Relaxed structures: Sn2SiGe3

In Sn2SiGe3, one Sn atom in 8 (next to 3 Ge and 1 Si) was replaced by In or Sb. All runs used one cell of 24 atoms, in which the atoms and the lattice relaxed.

Sn2SiGe3 (P3m1), relaxed in r2SCAN (VASP):
{"group": "P3m1", "cell": {"a": 4.198, "c": 10.313}, "sites": [["Ge", "1b", "1/3", "2/3", 0.8331], ["Ge", "1c", "2/3", "1/3", 0.1802], ["Ge", "1c", "2/3", "1/3", 0.419], ["Si", "1a", 0, 0, 0.4882], ["Sn", "1a", 0, 0, 0.7408], ["Sn", "1b", "1/3", "2/3", 0.0887]]}

In substituting for Sn (next to 3 Ge and 1 Si) in Sn2SiGe3 (P3m1), 1 in 8, relaxed in r2SCAN (VASP):
{"group": "P3m1", "cell": {"a": 8.368, "c": 10.36}, "sites": [["Ge", "1b", "1/3", "2/3", 0.1835], ["Ge", "1b", "1/3", "2/3", 0.4208], ["Ge", "1c", "2/3", "1/3", 0.8299], ["Ge", "3d", 0.1638, 0.3276, 0.835], ["Ge", "3d", 0.3328, 0.1664, 0.4182], ["Ge", "3d", 0.335, 0.1675, 0.1801], ["In", "1a", 0, 0, 0.7347], ["Si", "1a", 0, 0, 0.4862], ["Si", "3d", 0.5001, 0.0002, 0.4897], ["Sn", "1c", "2/3", "1/3", 0.0842], ["Sn", "3d", 0.0046, 0.5023, 0.7426], ["Sn", "3d", 0.1673, 0.3345, 0.0881]]}

In substituting for Sn (next to 3 Ge and 1 Si) in Sn2SiGe3 (P3m1), 1 in 8, relaxed in PBEsol (VASP):
{"group": "P3m1", "cell": {"a": 8.349, "c": 10.333}, "sites": [["Ge", "1b", "1/3", "2/3", 0.184], ["Ge", "1b", "1/3", "2/3", 0.422], ["Ge", "1c", "2/3", "1/3", 0.8295], ["Ge", "3d", 0.1633, 0.3265, 0.8348], ["Ge", "3d", 0.333, 0.1665, 0.4189], ["Ge", "3d", 0.3351, 0.1675, 0.1805], ["In", "1a", 0, 0, 0.7334], ["Si", "1a", 0, 0, 0.4853], ["Si", "3d", 0.5002, 0.0003, 0.4894], ["Sn", "1c", "2/3", "1/3", 0.0838], ["Sn", "3d", 0.005, 0.5025, 0.7424], ["Sn", "3d", 0.1673, 0.3346, 0.088]]}

Sb substituting for Sn (next to 3 Ge and 1 Si) in Sn2SiGe3 (P3m1), 1 in 8, relaxed in r2SCAN (VASP):
{"group": "P3m1", "cell": {"a": 8.441, "c": 10.297}, "sites": [["Ge", "1b", "1/3", "2/3", 0.1786], ["Ge", "1b", "1/3", "2/3", 0.4192], ["Ge", "1c", "2/3", "1/3", 0.8358], ["Ge", "3d", 0.1701, 0.3401, 0.8333], ["Ge", "3d", 0.3327, 0.1664, 0.1824], ["Ge", "3d", 0.3344, 0.1672, 0.4223], ["Sb", "1a", 0, 0, 0.7401], ["Si", "1a", 0, 0, 0.4838], ["Si", "3d", 0.0003, 0.5002, 0.4843], ["Sn", "1c", "2/3", "1/3", 0.0931], ["Sn", "3d", 0.1658, 0.3317, 0.0911], ["Sn", "3d", 0.5023, 0.0047, 0.7364]]}

Sb substituting for Sn (next to 3 Ge and 1 Si) in Sn2SiGe3 (P3m1), 1 in 8, relaxed in PBEsol (VASP):
{"group": "P3m1", "cell": {"a": 8.413, "c": 10.28}, "sites": [["Ge", "1b", "1/3", "2/3", 0.178], ["Ge", "1b", "1/3", "2/3", 0.4188], ["Ge", "1c", "2/3", "1/3", 0.8362], ["Ge", "3d", 0.1703, 0.3405, 0.8333], ["Ge", "3d", 0.3326, 0.1663, 0.183], ["Ge", "3d", 0.3344, 0.1672, 0.4229], ["Sb", "1a", 0, 0, 0.7401], ["Si", "1a", 0, 0, 0.484], ["Si", "3d", 0.0006, 0.5003, 0.484], ["Sn", "1c", "2/3", "1/3", 0.0932], ["Sn", "3d", 0.1657, 0.3314, 0.0908], ["Sn", "3d", 0.5025, 0.0049, 0.7359]]}
